Tetragonal ZnAl2Se2S2 from first principles

This crystal was built from ZnGa2Se4 (P-42m) by making a 2 + 2 superlattice of Se and S (001) planes, then replacing Ga by Al.

How was it computed?
We optimised the atoms and lattice with plane-wave PBEsol in VASP, keeping the symmetry. We then ran the hybrid HSE06 (VASP) on the result. For comparison we relaxed it with the machine-learned potential SevenNet-l3i5.

Computing times, on virtual CPUs of a shared Intel Xeon server
Method | k-points | One run
PBEsol (VASP) | 5×5×2 | 98 s on 1 CPU
MS1 (VASP) | 5×5×2 | 5.3 min on 2 CPUs
HSE06 (VASP) | 3×3×1 | 2 min on 2 CPUs
r2SCAN0 (VASP) | 3×3×1 | 2.3 min on 2 CPUs
SevenNet-l3i5 | n/a | under 1 s on 1 CPU
One run is the wall time to compute the 14-atom cell from scratch, at fixed geometry with those k-points, plus any analysis of its bands, orbitals and charges, which differs between methods.

The formation energy's elemental references include the S8 molecule.

Where are the atoms?
The crystal is tetragonal (P-42m). Its primitive cell in extended XYZ format, in Å:
14
Lattice="5.2851 0 0 0 5.2851 0 0 0 10.8794" pbc="T T T"
Zn 0 0 0.115
Zn 0 0 5.325
Al 2.643 0 2.72
Al 2.643 0 8.16
Al 0 2.643 2.72
Al 0 2.643 8.16
S 3.907 3.907 1.404
S 3.907 1.379 4.036
S 1.379 1.379 1.404
S 1.379 3.907 4.036
Se 3.848 3.848 6.665
Se 3.848 1.437 9.654
Se 1.437 1.437 6.665
Se 1.437 3.848 9.654

What does the calculation predict?
Property | PBEsol | HSE06 | SevenNet-l3i5
Band gap (eV) | 2.16 | 3.29 | n/a
Formation energy (eV/atom) | −0.891 | n/a | −0.918
Volume per atom (Å³) | 21.71 | n/a | 22.82
Bulk modulus (GPa) | 52 | n/a | 47
Harmonic-mean electron mass (m_e) | 0.270 | n/a | n/a

In PBEsol the gap is indirect; the valence edge is mainly Se p. r2SCAN0 typically makes a semiconductor's gap 0.7 eV too wide. The hybrid r2SCAN0 in the program VASP disagrees on the band gap, giving 4.19 eV.

What is known of its stability?
At 0 K, PBEsol finds no imaginary vibration at the zone centre.